Crystal record: SrFeCrF7 (C2/c)

The starting structure is that of BaCuInF7 (C2/c), with In replaced by Cr, Cu replaced by Fe, and Ba replaced by Sr.

VASP relaxed the atoms and the lattice in PBE+U, with PBE PAW potentials (F, Cr_pv, Fe_pv, Sr_sv), a 520 eV cutoff, Gaussian smearing of 0.05 eV, U = 3.7 eV on Cr d, U = 5.3 eV on Fe d and 4×4×4 k-points along the computed cell's own vectors. r2SCAN was run once at that geometry, with no U, from the same starting spins. Its potential for Cr has the 3p shell in the core. The spins are collinear and spin–orbit coupling is left out, so no moment has an orbital part. An atom's moment is the part within a sphere round it, so the atoms' moments needn't add up to the cell's. In a test, such moments on V to Ni lay typically 0.2 to 0.4 μB from measured ordered moments. In a test, a search of spin orders like the one below ended with antiparallel spins for three in four known antiferromagnets, and with parallel ones for seven in eight ferromagnets.

Computing times, on virtual CPUs of a shared server
Method | k-points | Work | Runs | Total CPU time
PBE+U (VASP) | 4×4×4 | 1 cell of 20 atoms, relaxed | 6 | 11 h
r2SCAN (VASP) | 4×4×4 | 1 cell of 20 atoms, fixed geometry | 1 | 3.9 h
A total includes any relaxation, mostly from another method's geometry, and further runs for band edges, spin states, other properties or references, whose cells and meshes can differ.

The PBE+U formation energy is against the pure elements, each relaxed by the same method but with no U on Cr or Fe. It includes the fitted corrections of Wang et al. (2021) that the Materials Project uses: −0.462 eV for each F, −1.999 eV for each Cr and −2.256 eV for each Fe. In a test on known compounds, such values lay typically 0.05 eV per atom from measured enthalpies, and over 0.18 in one case of ten. It doesn't show whether the crystal is stable against other compounds.

The crystal is monoclinic (C2/c). Its 20-atom cell in extended XYZ format, in Å:
20
Lattice="4.6835 -4.7083 0.022 4.6835 4.7083 0.022 -4.3609 0 5.9783" pbc="T T T"
F 1.111 -1.081 1.133
F -1.07 1.081 4.122
F 3.895 1.081 4.889
F 6.076 -1.081 1.9
F 3.593 -3.845 1.517
F 1.413 3.845 4.506
F 1.251 1.017 5.945
F 3.755 -1.017 0.078
F 3.432 -1.017 2.956
F 1.225 -3.282 2.912
F -0.955 3.282 5.902
F 5.961 -3.282 0.121
F 1.575 1.017 3.067
F 3.781 3.282 3.11
Cr -2.18 0 2.989
Cr 0 0 0
Fe 2.342 -2.354 0.011
Fe 0.161 2.354 3
Sr 1.413 -1.133 4.506
Sr 3.593 1.133 1.517

Spin moments in μB, in the same order of atoms:
PBE+U: 0.02 −0.02 0.02 −0.02 0.00 0.00 0.03 0.03 −0.03 0.01 −0.01 −0.01 −0.03 0.01 2.90 −2.90 3.77 −3.77 0.00 0.00
r2SCAN: 0.02 −0.02 0.02 −0.02 0.00 0.00 0.06 0.06 −0.06 0.02 −0.02 −0.02 −0.06 0.02 2.88 −2.88 3.70 −3.70 0.00 0.00

Net spin moment of the 20-atom cell: PBE+U gives 0.00 μB, r2SCAN gives 0.00 μB
Formation energy: PBE+U gives −3.241 eV/atom
Volume: PBE+U gives 13.23 Å³ per atom

In PBE+U the state given has antiparallel spins that cancel, and a gap at the computed k-points. Its spins started with sizes of 4 μB on Cr and 5 μB on Fe. The crystal was first relaxed from a start with parallel spins, and two other patterns of signs were then tried at that geometry. The lower lay 4 meV per atom of Cr or Fe below the first state, so it was relaxed in its turn and is the one given. The first had parallel spins, with a net moment of 14.00 μB for this cell. So small a difference leaves the true order open. The relaxation kept the symmetry of the atoms and their starting spins. Any distortions of under 0.02 Å were then averaged out.